Relaxed structures: ScInAl2N4

Films of ScInAl2N4 with (11-20) faces were cut to different thicknesses. Each has the bulk's composition, and bare surfaces. Indices refer to the conventional cell of the ordered crystal (P3m1). The in-plane lattice was held at the bulk's, and all atoms relaxed.

The (11-20) surface of ScInAl2N4 (P3m1), 5.0 Å film, relaxed in PBEsol:
24
Lattice="10.6325 0 0 0 5.7294 0 0 0 16.3079" pbc="T T F"
Sc 0.25 4.739 6.382
N 8.867 4.788 6.358
N 0.867 2.831 6.46
In 7.792 3.042 6.517
N 5.714 2.892 6.611
N 3.25 4.735 6.637
Al 2.625 3.013 6.779
Al 5.04 4.574 6.811
Al 2.662 0.007 8.154
Sc 0.119 1.929 8.154
N 3.287 1.862 8.154
Al 5.227 1.873 8.154
N 8.642 1.955 8.154
N 0.773 5.678 8.154
N 5.77 5.728 8.154
In 8.06 5.681 8.154
Al 2.625 3.013 9.528
Al 5.04 4.574 9.496
N 5.714 2.892 9.697
N 3.25 4.735 9.671
N 0.867 2.831 9.848
In 7.792 3.042 9.791
Sc 0.25 4.739 9.926
N 8.867 4.788 9.95

The (11-20) surface of ScInAl2N4 (P3m1), 6.6 Å film, relaxed in PBEsol:
32
Lattice="10.6325 0 0 0 5.7294 0 0 0 17.9618" pbc="T T F"
Sc 0.272 4.746 6.338
N 8.885 4.791 6.311
N 0.869 2.843 6.451
In 7.813 3.05 6.532
N 5.745 2.917 6.685
N 3.252 4.716 6.695
Al 2.605 3.019 6.876
Al 5.027 4.563 6.924
In 7.965 5.7 8.009
Al 2.669 0.012 8.141
Sc 0.118 1.91 8.095
Al 5.21 1.876 8.137
N 8.661 1.941 8.108
N 0.79 5.684 8.101
N 5.744 0.013 8.174
N 3.274 1.872 8.199
Al 2.669 2.877 9.82
N 5.744 2.877 9.788
N 3.274 4.737 9.763
Al 5.21 4.741 9.825
N 0.79 2.819 9.861
Sc 0.118 4.774 9.867
N 8.661 4.806 9.854
In 7.965 2.836 9.953
Al 5.027 1.698 11.037
Al 2.605 0.155 11.086
N 5.745 0.053 11.277
N 3.252 1.851 11.266
In 7.813 0.185 11.43
N 0.869 5.708 11.511
Sc 0.272 1.882 11.623
N 8.885 1.927 11.651

The (11-20) surface of ScInAl2N4 (P3m1), 8.3 Å film, relaxed in PBEsol:
40
Lattice="10.6325 0 0 0 5.7294 0 0 0 19.6157" pbc="T T F"
Sc 0.285 4.747 6.303
N 8.891 4.783 6.273
N 0.9 2.85 6.413
In 7.795 3.053 6.474
N 5.737 2.918 6.722
N 3.262 4.728 6.737
Al 2.624 3.027 6.889
Al 5.032 4.571 6.962
Sc 0.131 1.917 8.046
N 8.67 1.937 8.041
In 7.988 5.69 7.995
N 0.782 5.691 8.07
Al 2.663 0.01 8.198
N 5.754 0.024 8.219
N 3.266 1.869 8.227
Al 5.193 1.884 8.198
N 0.817 2.814 9.808
In 7.871 2.833 9.808
Al 2.7 2.861 9.808
N 5.671 2.869 9.808
Sc 0.142 4.759 9.808
N 3.238 4.776 9.808
Al 5.181 4.773 9.808
N 8.681 4.789 9.808
Al 2.663 0.01 11.418
N 5.754 0.024 11.396
N 3.266 1.869 11.388
Al 5.193 1.884 11.418
N 0.782 5.691 11.546
Sc 0.131 1.917 11.569
N 8.67 1.937 11.574
In 7.988 5.69 11.621
Al 2.624 3.027 12.727
Al 5.032 4.571 12.654
N 5.737 2.918 12.894
N 3.262 4.728 12.879
In 7.795 3.053 13.142
N 0.9 2.85 13.203
Sc 0.285 4.747 13.313
N 8.891 4.783 13.343
